Magnetic moments of NiP2F12 (I-42d)

The starting structure is that of MnAs2F12 (I-42d), with Mn replaced by Ni, and As replaced by P.

Method
VASP relaxed the atoms and the lattice in PBE+U, with PBE PAW potentials (F, P, Ni_pv), a 520 eV cutoff, Gaussian smearing of 0.05 eV, U = 6.2 eV on Ni d and 4×4×4 k-points along the computed cell's own vectors. r2SCAN was run once at that geometry, with no U, from the same starting spins. The spins are collinear and spin–orbit coupling is left out, so no moment has an orbital part. An atom's moment is the part within a sphere round it, so the atoms' moments needn't add up to the cell's. In a test, such moments on V to Ni lay typically 0.2 to 0.4 μB from measured ordered moments. In a test, a search of spin orders like the one below ended with antiparallel spins for three in four known antiferromagnets, and with parallel ones for seven in eight ferromagnets.

Computing times, on virtual CPUs of a shared Intel Xeon server
Method | k-points | Work | Runs | Total CPU time
PBE+U (VASP) | 4×4×4 | 1 cell of 30 atoms, relaxed | 3 | 4 h
r2SCAN (VASP) | 4×4×4 | 1 cell of 30 atoms, fixed geometry | 1 | 3.4 h
A total includes any relaxation, mostly from another method's geometry, and further runs for band edges, spin states, other properties or references, whose cells and meshes can differ.

A machine-learned potential finds that the relaxed structure, once disturbed, distorts and gains about 24 meV per atom or more. The PBE+U formation energy is against the pure elements, each relaxed by the same method but with no U on Ni. It includes the fitted corrections of Wang et al. (2021) that the Materials Project uses: −0.462 eV for each F and −2.541 eV for each Ni. In a test on known compounds, such values lay typically 0.05 eV per atom from measured enthalpies, and over 0.18 in one case of ten. It doesn't show whether the crystal is stable against other compounds.

Structure
The crystal is tetragonal (I-42d). Its 30-atom cell in fractional coordinates:
a, b, c = 9.102, 9.102, 9.102 Å; α, β, γ = 133.71°, 133.71°, 67.55°
F 0.3602 0.245 0.197
F 0.0479 0.1632 0.803
F 0.9132 0.2979 0.303
F 0.8368 0.6398 0.8847
F 0.755 0.9521 0.1153
F 0.7021 0.005 0.6153
F 0.1443 0.7565 0.6905
F 0.2435 0.934 0.3878
F 0.5462 0.8557 0.6122
F 0.6057 0.7962 0.1122
F 0.684 0.4935 0.8878
F 0.066 0.4538 0.3095
F 0.2038 0.316 0.8095
F 0.5065 0.3943 0.1905
F 0.7979 0.5906 0.3329
F 0.4094 0.7423 0.2074
F 0.5349 0.2021 0.7926
F 0.9521 0.7849 0.2926
F 0.4923 0.6594 0.7074
F 0.2577 0.4651 0.6671
F 0.2151 0.5077 0.1671
F 0.3406 0.0479 0.8329
F 0.995 0.6102 0.697
F 0.3898 0.0868 0.3847
P 0.2755 0.2755 0
P 0.7245 0.7245 0
P 0.4745 0.9745 0.5
P 0.0255 0.5255 0.5
Ni 0.25 0.75 0.5
Ni 0.5 0.5 0

Spin moments in μB, in the same order of atoms:
PBE+U: 0.00 0.00 0.00 0.00 0.00 0.00 0.01 0.01 0.01 0.01 0.01 0.01 0.01 0.01 0.01 0.01 0.01 0.01 0.01 0.01 0.01 0.01 0.00 0.00 0.00 0.00 0.00 0.00 1.88 1.88
r2SCAN: 0.00 0.00 0.00 0.00 0.00 0.00 0.01 0.01 0.01 0.01 0.01 0.01 0.01 0.01 0.02 0.02 0.02 0.02 0.02 0.02 0.02 0.02 0.00 0.00 0.00 0.00 0.00 0.00 1.82 1.82

Results
Property | Method and value
Net spin moment of the 30-atom cell | PBE+U gives 4.00 μB, r2SCAN gives 4.00 μB
Formation energy | PBE+U gives −2.752 eV/atom
Volume | PBE+U gives 12.91 Å³ per atom

In PBE+U the state given has parallel spins, and a gap at the computed k-points. Its spins started with sizes of 3 μB on Ni. The crystal was first relaxed from a start with parallel spins, and one other pattern of signs was then tried at that geometry. The first state is the one given. The other had antiparallel spins that cancel, and lay within 1 meV per atom of Ni of it, above or below. So small a difference leaves the true order open. The relaxation kept the symmetry of the atoms and their starting spins. Any distortions of under 0.02 Å were then averaged out.